Relaxed structures: MgHgS2

Films of MgHgS2 with (010) faces were cut to different thicknesses. Each has the bulk's composition, and bare surfaces. Indices refer to the conventional cell of the ordered crystal (Cm). The in-plane lattice was held at the bulk's, and all atoms relaxed.

MgHgS2 (Cm), relaxed in PBEsol:
{"group": "Cm", "cell": {"a": 7.097, "b": 3.776, "c": 7.041, "beta": 113.49}, "sites": [["Hg", "2a", 0.0104, 0, 0.5076], ["Mg", "2a", 0.0015, 0, 0.0003], ["S", "2a", 0.2501, 0.5, 0.1636], ["S", "2a", 0.3702, 0, 0.7274]]}

The (010) surface of MgHgS2 (Cm), 3.8 Å film, relaxed in PBEsol:
8
Lattice="7.0409 -0.0009 0 -2.8289 6.5091 0 0 0 14.888" pbc="T T F"
S 1.656 1.23 6.145
S 3.994 4.225 6.301
Mg 4.109 6.449 7.096
Hg 1.856 3.506 7.253
Hg 3.27 0.251 7.635
Mg 5.524 3.195 7.792
S 5.408 0.97 8.587
S 0.242 4.485 8.743

The (010) surface of MgHgS2 (Cm), 3.8 Å film, relaxed in r2SCAN:
8
Lattice="7.1596 -0.002 0 -2.8776 6.5228 0 0 0 14.888" pbc="T T F"
S 1.652 1.236 6.156
S 4.067 4.198 6.344
Mg 4.191 6.443 7.076
Hg 1.899 3.562 7.291
Hg 3.338 0.3 7.597
Mg 5.629 3.181 7.812
S 5.506 0.937 8.544
S 0.213 4.498 8.732

The (010) surface of MgHgS2 (Cm), 5.7 Å film, relaxed in PBEsol:
12
Lattice="7.0409 -0.0009 0 -2.8289 6.5091 0 0 0 16.7759" pbc="T T F"
S 1.004 1.452 6.273
Hg 2.698 3.036 6.299
S 4.341 4.668 6.381
Mg -0.853 3.041 6.933
Hg 2.083 0.35 8.388
S 5 1.413 8.388
S 0.487 4.69 8.388
Mg 3.059 5.62 8.388
Mg -0.853 3.041 9.843
S 4.341 4.668 10.395
S 1.004 1.452 10.503
Hg 2.698 3.036 10.477

The (010) surface of MgHgS2 (Cm), 5.7 Å film, relaxed in r2SCAN:
12
Lattice="7.1596 -0.002 0 -2.8776 6.5228 0 0 0 16.7759" pbc="T T F"
S 1.021 1.488 6.25
Hg 2.756 3.032 6.273
S 4.411 4.656 6.398
Mg -0.858 3.051 6.93
Hg 2.059 0.331 8.388
S 5.148 1.419 8.388
S 0.478 4.708 8.388
Mg 3.081 5.624 8.388
Mg -0.858 3.051 9.846
S 4.411 4.656 10.378
S 1.021 1.488 10.526
Hg 2.756 3.032 10.503

The (010) surface of MgHgS2 (Cm), 7.6 Å film, relaxed in PBEsol:
16
Lattice="7.0409 -0.0009 0 -2.8289 6.5091 0 0 0 18.6639" pbc="T T F"
S 1.856 1.125 5.904
S 4.1 4.266 6.223
Mg 6.947 0.06 6.762
Hg 1.927 3.382 6.956
Hg 3.092 0.174 7.783
Mg 5.151 3.452 8.227
S 5.443 1.025 8.363
S 0.372 4.317 8.58
S 1.786 1.063 10.084
S 4.029 4.28 10.301
Mg 6.565 0.198 10.437
Hg 1.677 3.428 10.881
Hg 3.341 0.128 11.708
Mg 5.533 3.314 11.902
S 5.515 1.011 12.441
S 0.442 4.379 12.76

The (010) surface of MgHgS2 (Cm), 7.6 Å film, relaxed in r2SCAN:
16
Lattice="7.1596 -0.002 0 -2.8776 6.5228 0 0 0 18.6639" pbc="T T F"
S 1.855 1.155 5.882
S 4.175 4.271 6.278
Mg 7.065 0.072 6.723
Hg 1.97 3.421 6.993
Hg 3.156 0.134 7.677
S 5.538 1.003 8.323
Mg 5.254 3.442 8.265
S 0.36 4.333 8.595
S 1.799 1.071 10.069
S 4.099 4.265 10.341
Mg 6.693 0.181 10.399
Hg 1.717 3.395 10.987
Hg 3.409 0.16 11.671
Mg 5.626 3.333 11.941
S 5.614 1.01 12.386
S 0.416 4.417 12.782

The (010) surface of MgHgS2 (Cm), 9.4 Å film, relaxed in PBEsol (doubtful: the cell's symmetry or starting geometry may have kept it from a lower structure):
20
Lattice="7.0409 -0.0009 0 -2.8289 6.5091 0 0 0 20.5519" pbc="T T F"
S 4.259 4.521 6.274
S 0.904 1.314 6.366
Hg 2.522 2.998 6.545
Mg -0.993 2.932 6.916
Mg 4.058 6.179 8.155
S 0.254 4.379 8.429
Hg 2.829 0.322 8.521
S 5.086 1.333 8.466
S 1.226 1.299 10.276
Mg -1.19 3.028 10.276
Hg 2.038 3.664 10.276
S 4.116 4.83 10.276
Hg 2.829 0.322 12.031
S 5.086 1.333 12.086
S 0.254 4.379 12.123
Mg 4.058 6.179 12.397
Mg -0.993 2.932 13.635
Hg 2.522 2.998 14.007
S 0.904 1.314 14.186
S 4.259 4.521 14.278
